Relaxed structures: LiO

Films of LiO with (11-20) faces were cut to different thicknesses. Each has the bulk's composition, and bare surfaces. The in-plane lattice was held at the bulk's, and all atoms relaxed.

The (11-20) surface of LiO (P63/mmc), 4.7 Å film, relaxed in PBE (VASP):
24
Lattice="7.6792 0 0 0 5.471 0 0 0 16.1587" pbc="T T F"
Li 5.759 0.498 6.518
O 1.146 1.184 6.513
O 2.693 1.184 6.513
O 4.986 4.288 6.513
O 6.533 4.288 6.513
Li 1.92 4.973 6.518
Li 0 2.736 6.696
Li 3.84 2.736 6.696
Li 0 0 8.079
Li 3.84 0 8.079
O 4.986 1.617 8.079
O 6.533 1.617 8.079
Li 1.92 1.966 8.079
Li 5.759 3.506 8.079
O 1.147 3.854 8.079
O 2.693 3.854 8.079
Li 0 2.736 9.463
Li 3.84 2.736 9.463
Li 5.759 0.498 9.641
O 1.146 1.184 9.646
O 2.693 1.184 9.646
O 4.986 4.288 9.646
O 6.533 4.288 9.646
Li 1.92 4.973 9.641

The (11-20) surface of LiO (P63/mmc), 6.3 Å film, relaxed in PBE (VASP):
32
Lattice="7.6792 0 0 0 5.471 0 0 0 17.7381" pbc="T T F"
Li 5.759 0.527 6.427
Li 1.92 4.944 6.427
O 1.149 1.158 6.584
O 2.69 1.158 6.584
O 4.989 4.313 6.584
O 6.53 4.313 6.584
Li 0 2.736 6.739
Li 3.84 2.736 6.739
Li 0 0 7.87
Li 3.84 0 7.87
O 4.99 1.622 7.924
O 6.529 1.622 7.924
O 1.151 3.85 7.924
O 2.689 3.85 7.924
Li 1.92 1.984 8.17
Li 5.759 3.487 8.17
Li 5.759 0.751 9.568
Li 1.92 4.72 9.568
O 1.151 1.114 9.814
O 2.689 1.114 9.814
O 4.99 4.357 9.814
O 6.529 4.357 9.814
Li 0 2.736 9.868
Li 3.84 2.736 9.868
Li 0 0 10.999
Li 3.84 0 10.999
O 4.989 1.577 11.154
O 6.53 1.577 11.154
O 1.149 3.894 11.154
O 2.69 3.894 11.154
Li 1.92 2.209 11.312
Li 5.759 3.262 11.312

The (11-20) surface of LiO (P63/mmc), 7.9 Å film, relaxed in PBE (VASP):
40
Lattice="7.6792 0 0 0 5.471 0 0 0 19.3174" pbc="T T F"
Li 5.759 0.54 6.488
O 1.146 1.144 6.53
O 2.694 1.144 6.53
O 4.985 4.328 6.53
O 6.534 4.328 6.53
Li 1.92 4.931 6.488
Li 0 2.736 6.704
Li 3.84 2.736 6.704
Li 0 0 8.015
Li 3.84 0 8.015
O 4.987 1.677 8.009
O 6.532 1.677 8.009
O 1.147 3.794 8.009
O 2.692 3.794 8.009
Li 1.92 1.928 8.088
Li 5.759 3.543 8.088
Li 5.759 0.792 9.659
O 1.144 1.024 9.659
O 2.695 1.024 9.659
Li 0 2.736 9.659
Li 3.84 2.736 9.659
O 4.984 4.447 9.659
O 6.535 4.447 9.659
Li 1.92 4.679 9.659
Li 1.92 1.928 11.23
Li 5.759 3.543 11.23
Li 0 0 11.303
Li 3.84 0 11.303
O 4.987 1.677 11.308
O 6.532 1.677 11.308
O 1.147 3.794 11.308
O 2.692 3.794 11.308
Li 0 2.736 12.613
Li 3.84 2.736 12.613
Li 5.759 0.54 12.829
O 1.146 1.144 12.787
O 2.694 1.144 12.787
O 4.985 4.328 12.787
O 6.534 4.328 12.787
Li 1.92 4.931 12.829
